Relaxed structures: GaAl2PAs2

In GaAl2PAs2, a fraction x of the P atoms was replaced by Sb. Every composition used one cell of 12 atoms with 2 of these sites, and the atoms and the lattice relaxed.

Ga2Al4SbPAs4 (C222), relaxed in PBE+D3(BJ) (GPAW):
{"group": "C222", "cell": {"a": 5.728, "b": 17.135, "c": 5.727}, "sites": [["Al", "8l", 0.2352, 0.0851, 0.2313], ["As", "4g", 0, 0.3313, 0], ["As", "4h", 0, 0.1648, 0.5], ["Ga", "4k", 0.25, 0.25, 0.74], ["P", "2a", 0, 0, 0], ["Sb", "2c", 0, 0.5, 0.5]]}

GaAl2SbAs2 (F222), relaxed in PBE (VASP):
{"group": "F222", "cell": {"a": 5.905, "b": 5.906, "c": 17.735}, "sites": [["Al", "8g", 0, 0, 0.3419], ["As", "8h", 0.25, 0.25, 0.5797], ["Ga", "4a", 0, 0, 0], ["Sb", "4c", 0.25, 0.25, 0.25]]}
